Relaxed structures: BaPbI

In BaPbI, every I atom was replaced by Cl or Br. Each began in the structure of BaPbI, and the atoms and the lattice relaxed within its symmetry.

BaPbI (R-3m), relaxed in rev-vdW-DF2 (VASP):
{"group": "R-3m", "cell": {"a": 4.98, "c": 36.376}, "sites": [["Ba", "6c", 0, 0, 0.0731], ["I", "6c", 0, 0, 0.2096], ["Pb", "6c", 0, 0, 0.3504]]}

BaPbI (R-3m), relaxed in vdW-DF3-opt1 (Quantum ESPRESSO):
{"group": "R-3m", "cell": {"a": 4.951, "c": 36.022}, "sites": [["Ba", "6c", 0, 0, 0.0732], ["I", "6c", 0, 0, 0.2092], ["Pb", "6c", 0, 0, 0.3504]]}

BaPbI (R-3m), relaxed in HSE06+D3(BJ) (VASP):
{"group": "R-3m", "cell": {"a": 4.892, "c": 35.716}, "sites": [["Ba", "6c", 0, 0, 0.0739], ["I", "6c", 0, 0, 0.2082], ["Pb", "6c", 0, 0, 0.3502]]}

BaPbI (R-3m), relaxed in vdW-DF-cx (SIESTA):
{"group": "R-3m", "cell": {"a": 4.969, "c": 36.055}, "sites": [["Ba", "6c", 0, 0, 0.073], ["I", "6c", 0, 0, 0.2093], ["Pb", "6c", 0, 0, 0.3506]]}

BaPbCl (R-3m), relaxed in rev-vdW-DF2 (VASP):
{"group": "R-3m", "cell": {"a": 4.965, "c": 29.402}, "sites": [["Ba", "6c", 0, 0, 0.0922], ["Cl", "6c", 0, 0, 0.2013], ["Pb", "6c", 0, 0, 0.3549]]}

BaPbCl (R-3m), relaxed in vdW-DF3-opt1 (Quantum ESPRESSO):
{"group": "R-3m", "cell": {"a": 4.939, "c": 29.208}, "sites": [["Ba", "6c", 0, 0, 0.092], ["Cl", "6c", 0, 0, 0.2012], ["Pb", "6c", 0, 0, 0.3547]]}

BaPbCl (R-3m), relaxed in HSE06+D3(BJ) (VASP):
{"group": "R-3m", "cell": {"a": 4.88, "c": 29.192}, "sites": [["Ba", "6c", 0, 0, 0.092], ["Cl", "6c", 0, 0, 0.2011], ["Pb", "6c", 0, 0, 0.3545]]}

BaPbBr (R-3m), relaxed in rev-vdW-DF2 (VASP):
{"group": "R-3m", "cell": {"a": 5.05, "c": 30.494}, "sites": [["Ba", "6c", 0, 0, 0.087], ["Br", "6c", 0, 0, 0.2023], ["Pb", "6c", 0, 0, 0.3538]]}

BaPbBr (R-3m), relaxed in vdW-DF3-opt1 (Quantum ESPRESSO):
{"group": "R-3m", "cell": {"a": 5.022, "c": 30.243}, "sites": [["Ba", "6c", 0, 0, 0.0869], ["Br", "6c", 0, 0, 0.2021], ["Pb", "6c", 0, 0, 0.3537]]}

BaPbBr (R-3m), relaxed in HSE06+D3(BJ) (VASP):
{"group": "R-3m", "cell": {"a": 4.957, "c": 30.286}, "sites": [["Ba", "6c", 0, 0, 0.0869], ["Br", "6c", 0, 0, 0.2021], ["Pb", "6c", 0, 0, 0.3533]]}

BaPbBr (R-3m), relaxed in vdW-DF-cx (SIESTA):
{"group": "R-3m", "cell": {"a": 5.038, "c": 30.387}, "sites": [["Ba", "6c", 0, 0, 0.0866], ["Br", "6c", 0, 0, 0.2023], ["Pb", "6c", 0, 0, 0.3538]]}

BaPbBr (R-3m), held on the lattice of BaPbI, relaxed in r2SCAN+D3(BJ) (VASP):
{"group": "R-3m", "cell": {"a": 4.958, "c": 36.974}, "sites": [["Ba", "6c", 0, 0, 0.0748], ["Br", "6c", 0, 0, 0.2172], ["Pb", "6c", 0, 0, 0.3502]]}

BaPbBr (R-3m), held on the lattice of BaPbI, relaxed in rev-vdW-DF2 (VASP):
{"group": "R-3m", "cell": {"a": 4.98, "c": 36.376}, "sites": [["Ba", "6c", 0, 0, 0.0759], ["Br", "6c", 0, 0, 0.2157], ["Pb", "6c", 0, 0, 0.3508]]}

BaPbBr (R-3m), held on the lattice of BaPbI, relaxed in vdW-DF3-opt1 (Quantum ESPRESSO):
{"group": "R-3m", "cell": {"a": 4.951, "c": 36.022}, "sites": [["Ba", "6c", 0, 0, 0.0759], ["Br", "6c", 0, 0, 0.2154], ["Pb", "6c", 0, 0, 0.3507]]}

BaPbBr (R-3m), held on the lattice of BaPbI, relaxed in HSE06+D3(BJ) (VASP):
{"group": "R-3m", "cell": {"a": 4.893, "c": 35.719}, "sites": [["Ba", "6c", 0, 0, 0.0776], ["Br", "6c", 0, 0, 0.2128], ["Pb", "6c", 0, 0, 0.3506]]}
